Relaxed structures: ZnCN2

In ZnCN2, every Zn atom was replaced by Mg, Ca or Cd. Each began in the structure of ZnCN2, and the atoms and the lattice relaxed within its symmetry.

ZnCN2 (I-42d), relaxed in LDA (CP2K):
{"group": "I-42d", "cell": {"a": 8.608, "c": 5.411}, "sites": [["C", "8d", 0.0669, 0.75, 0.625], ["N", "16e", 0.0718, 0.6923, 0.4183], ["Zn", "8d", 0.0458, 0.25, 0.125]]}

MgCN2 (I-42d), relaxed in PBEsol (VASP):
{"group": "I-42d", "cell": {"a": 8.888, "c": 5.598}, "sites": [["C", "8d", 0.0667, 0.75, 0.625], ["Mg", "8d", 0.0486, 0.25, 0.125], ["N", "16e", 0.0692, 0.6934, 0.4244]]}

MgCN2 (I-42d), relaxed in LDA (CP2K):
{"group": "I-42d", "cell": {"a": 8.635, "c": 5.676}, "sites": [["C", "8d", 0.0625, 0.75, 0.625], ["Mg", "8d", 0.0424, 0.25, 0.125], ["N", "16e", 0.0653, 0.6906, 0.429]]}

CaCN2 (I-42d), relaxed in PBEsol (VASP):
{"group": "I-42d", "cell": {"a": 10.179, "c": 5.869}, "sites": [["C", "8d", 0.071, 0.75, 0.625], ["Ca", "8d", 0.0566, 0.25, 0.125], ["N", "16e", 0.072, 0.697, 0.4358]]}

CdCN2 (I-42d), relaxed in LDA (CP2K):
{"group": "I-42d", "cell": {"a": 9.448, "c": 5.717}, "sites": [["C", "8d", 0.0704, 0.75, 0.625], ["Cd", "8d", 0.0399, 0.25, 0.125], ["N", "16e", 0.0724, 0.6874, 0.4372]]}

CdCN2 (I-42d), held on the lattice of ZnCN2, relaxed in LDA (CP2K):
{"group": "I-42d", "cell": {"a": 8.608, "c": 5.412}, "sites": [["C", "8d", 0.077, 0.75, 0.625], ["Cd", "8d", 0.0275, 0.75, 0.125], ["N", "16e", 0.0725, 0.6485, 0.4682]]}
